Tetragonal TaW4Ru3 from first principles

TaW4Ru3 was built from TaW4Mo3 (Cmmm; itself made from W by substitution) by replacing Mo by Ru.

The geometry is from r2SCAN (VASP, 450 eV cutoff) under symmetry constraints. Values from revTPSS (VASP) follow a separate relaxation.

Computing times, on virtual CPUs of a shared server
Method | k-points | One run
r2SCAN (VASP) | 14×14×2 | not given
r2SCAN (GPAW) | 14×14×2 | 2.6 min on 8 CPUs
revTPSS (VASP) | 14×14×2 | not given
One run is the wall time to compute the 8-atom cell from scratch, at fixed geometry with those k-points, plus any analysis of its bands, orbitals and charges, which differs between methods.

The cell's proportions changed by 42% as it relaxed. The density of states is a broadened average over interpolated bands, and can be 20% or more from the value at the Fermi level itself.

The crystal is tetragonal (P4/mmm). Its primitive cell in POSCAR format:
TaW4Ru3
1.0
-1.9754 0 1.9756
1.9754 0 1.9756
0 15.7616 0
Ru Ta W
3 1 4
Direct
0.5 0.5 0.8732
0 0 0.5
0.5 0.5 0.1268
0 0 0
0 0 0.7572
0.5 0.5 0.6197
0.5 0.5 0.3803
0 0 0.2428

Property | r2SCAN | revTPSS
Formation energy (eV/atom) | 0.091 | 0.083
Volume per atom (Å³) | 15.38 | 15.03
Density of states at E_F (states/eV per atom) | 0.86 | 0.88

It has no band gap in r2SCAN, and the states at the Fermi level are mainly Ru d and W d. The machine-learned potential PET-MAD-S 1.6 has no result, as it relaxes the crystal to another structure.

In r2SCAN it is unstable against its elements.